Relaxed structures: BiFeO3

In BiFeO3, one Bi atom in 8 was replaced by P or Rh. All runs used one cell of 40 atoms, in which the atoms and the lattice relaxed.

P substituting for Bi in BiFeO3 (R3c), 1 in 8, spin-polarized, relaxed in HSE06:
{"group": "R3", "cell": {"a": 11.146, "c": 14.175}, "sites": [["Bi", "3a", 0, 0, 0.4944], ["Bi", "9b", 0.0002, 0.4985, 0.9948], ["Bi", "9b", 0.1682, 0.8264, 0.8289], ["Fe", "3a", 0, 0, 0.2798], ["Fe", "3a", 0, 0, 0.7673], ["Fe", "9b", 0.0016, 0.4996, 0.7784], ["Fe", "9b", 0.1658, 0.8303, 0.6175], ["O", "9b", 0.0589, 0.1756, 0.2171], ["O", "9b", 0.0597, 0.3829, 0.7168], ["O", "9b", 0.0599, 0.6758, 0.2187], ["O", "9b", 0.0628, 0.8869, 0.716], ["O", "9b", 0.1042, 0.6765, 0.7201], ["O", "9b", 0.1107, 0.4389, 0.2174], ["O", "9b", 0.1435, 0.0565, 0.8903], ["O", "9b", 0.1574, 0.1053, 0.3836], ["P", "3a", 0, 0, 0.953]]}

P substituting for Bi in BiFeO3 (R3c), 1 in 8, spin-polarized, relaxed in PBEsol:
{"group": "R3", "cell": {"a": 11.07, "c": 13.81}, "sites": [["Bi", "3a", 0, 0, 0.5025], ["Bi", "9b", 0.0015, 0.5002, 0.0025], ["Bi", "9b", 0.1678, 0.8248, 0.8363], ["Fe", "3a", 0, 0, 0.2784], ["Fe", "3a", 0, 0, 0.765], ["Fe", "9b", 0.0023, 0.5002, 0.7766], ["Fe", "9b", 0.1662, 0.8313, 0.6169], ["O", "9b", 0.052, 0.6748, 0.2169], ["O", "9b", 0.0523, 0.3761, 0.7145], ["O", "9b", 0.0531, 0.1754, 0.2154], ["O", "9b", 0.0538, 0.8788, 0.7139], ["O", "9b", 0.1131, 0.6764, 0.7185], ["O", "9b", 0.1189, 0.447, 0.2154], ["O", "9b", 0.1443, 0.048, 0.8893], ["O", "9b", 0.1583, 0.1129, 0.3814], ["P", "3a", 0, 0, 0.9552]]}

P substituting for Bi in BiFeO3 (R3c), 1 in 8, spin-polarized, relaxed in r2SCAN:
{"group": "R3", "cell": {"a": 11.145, "c": 14.038}, "sites": [["Bi", "3a", 0, 0, 0.4982], ["Bi", "9b", 0.0006, 0.499, 0.9985], ["Bi", "9b", 0.1684, 0.8257, 0.8322], ["Fe", "3a", 0, 0, 0.2795], ["Fe", "3a", 0, 0, 0.766], ["Fe", "9b", 0.0017, 0.4997, 0.7778], ["Fe", "9b", 0.1658, 0.8307, 0.6171], ["O", "9b", 0.0556, 0.1754, 0.2166], ["O", "9b", 0.0566, 0.676, 0.2182], ["O", "9b", 0.0569, 0.3807, 0.7154], ["O", "9b", 0.0597, 0.8844, 0.7146], ["O", "9b", 0.1072, 0.6767, 0.7198], ["O", "9b", 0.1141, 0.4424, 0.2161], ["O", "9b", 0.144, 0.0548, 0.8898], ["O", "9b", 0.1576, 0.1093, 0.3827], ["P", "3a", 0, 0, 0.9535]]}

P substituting for Bi in BiFeO3 (R3c), 1 in 8, spin-polarized, relaxed in r2SCAN+rVV10:
{"group": "R3", "cell": {"a": 11.107, "c": 13.896}, "sites": [["Bi", "3a", 0, 0, 0.5007], ["Bi", "9b", 0.0008, 0.4994, 0.0009], ["Bi", "9b", 0.1687, 0.8256, 0.8343], ["Fe", "3a", 0, 0, 0.2794], ["Fe", "3a", 0, 0, 0.7659], ["Fe", "9b", 0.0018, 0.5, 0.7777], ["Fe", "9b", 0.166, 0.8311, 0.6168], ["O", "9b", 0.0546, 0.1757, 0.2162], ["O", "9b", 0.0553, 0.3796, 0.7144], ["O", "9b", 0.0553, 0.6763, 0.2177], ["O", "9b", 0.0588, 0.8835, 0.7138], ["O", "9b", 0.1092, 0.6773, 0.7195], ["O", "9b", 0.1157, 0.4439, 0.2149], ["O", "9b", 0.144, 0.0535, 0.8894], ["O", "9b", 0.1574, 0.1114, 0.3821], ["P", "3a", 0, 0, 0.9545]]}

Rh substituting for Bi in BiFeO3 (R3c), 1 in 8, spin-polarized, relaxed in HSE06:
{"group": "R3", "cell": {"a": 11.034, "c": 13.92}, "sites": [["Bi", "3a", 0, 0, 0.4981], ["Bi", "9b", 0.1646, 0.3339, 0.333], ["Bi", "9b", 0.1679, 0.8269, 0.8343], ["Fe", "3a", 0, 0, 0.2792], ["Fe", "3a", 0, 0, 0.7795], ["Fe", "9b", 0.0068, 0.502, 0.7772], ["Fe", "9b", 0.1688, 0.3407, 0.6146], ["O", "9b", 0.0474, 0.3698, 0.7164], ["O", "9b", 0.0487, 0.6694, 0.2127], ["O", "9b", 0.0518, 0.872, 0.7179], ["O", "9b", 0.0588, 0.177, 0.2162], ["O", "9b", 0.1194, 0.4443, 0.2174], ["O", "9b", 0.1475, 0.6724, 0.7121], ["O", "9b", 0.149, 0.0283, 0.8858], ["O", "9b", 0.161, 0.109, 0.3819], ["Rh", "3a", 0, 0, 0.9786]]}

Rh substituting for Bi in BiFeO3 (R3c), 1 in 8, spin-polarized, relaxed in PBEsol:
{"group": "R3", "cell": {"a": 10.986, "c": 13.651}, "sites": [["Bi", "3a", 0, 0, 0.503], ["Bi", "9b", 0.0001, 0.5002, 0.005], ["Bi", "9b", 0.1683, 0.8261, 0.8397], ["Fe", "3a", 0, 0, 0.277], ["Fe", "3a", 0, 0, 0.7776], ["Fe", "9b", 0.0086, 0.503, 0.7752], ["Fe", "9b", 0.1661, 0.3393, 0.6136], ["O", "9b", 0.0462, 0.3683, 0.7153], ["O", "9b", 0.0465, 0.6686, 0.2124], ["O", "9b", 0.0499, 0.8701, 0.717], ["O", "9b", 0.0569, 0.1771, 0.2152], ["O", "9b", 0.1229, 0.448, 0.2155], ["O", "9b", 0.1501, 0.027, 0.8859], ["O", "9b", 0.153, 0.6709, 0.7105], ["O", "9b", 0.163, 0.1141, 0.3799], ["Rh", "3a", 0, 0, 0.9802]]}

Rh substituting for Bi in BiFeO3 (R3c), 1 in 8, spin-polarized, relaxed in r2SCAN:
{"group": "R3", "cell": {"a": 11.047, "c": 13.837}, "sites": [["Bi", "3a", 0, 0, 0.5007], ["Bi", "9b", 0.1649, 0.3336, 0.3356], ["Bi", "9b", 0.1684, 0.8271, 0.8367], ["Fe", "3a", 0, 0, 0.2787], ["Fe", "3a", 0, 0, 0.7784], ["Fe", "9b", 0.0071, 0.5026, 0.7767], ["Fe", "9b", 0.1681, 0.3399, 0.6141], ["O", "9b", 0.047, 0.3698, 0.7158], ["O", "9b", 0.0478, 0.6694, 0.2122], ["O", "9b", 0.0513, 0.8716, 0.7171], ["O", "9b", 0.0577, 0.177, 0.216], ["O", "9b", 0.1207, 0.4457, 0.2166], ["O", "9b", 0.1487, 0.672, 0.7115], ["O", "9b", 0.1501, 0.0286, 0.8852], ["O", "9b", 0.1614, 0.1111, 0.3813], ["Rh", "3a", 0, 0, 0.9795]]}

Rh substituting for Bi in BiFeO3 (R3c), 1 in 8, spin-polarized, relaxed in r2SCAN+rVV10:
{"group": "R3", "cell": {"a": 11.016, "c": 13.716}, "sites": [["Bi", "3a", 0, 0, 0.5028], ["Bi", "9b", 0.0002, 0.498, 0.0044], ["Bi", "9b", 0.169, 0.8276, 0.8385], ["Fe", "3a", 0, 0, 0.2787], ["Fe", "3a", 0, 0, 0.7776], ["Fe", "9b", 0.0071, 0.5033, 0.7769], ["Fe", "9b", 0.1682, 0.3395, 0.614], ["O", "9b", 0.0467, 0.3698, 0.7154], ["O", "9b", 0.0474, 0.6694, 0.2113], ["O", "9b", 0.0514, 0.8714, 0.7162], ["O", "9b", 0.0576, 0.1773, 0.216], ["O", "9b", 0.1214, 0.4461, 0.2161], ["O", "9b", 0.1497, 0.6721, 0.711], ["O", "9b", 0.1505, 0.0286, 0.8842], ["O", "9b", 0.1613, 0.1117, 0.3808], ["Rh", "3a", 0, 0, 0.9796]]}
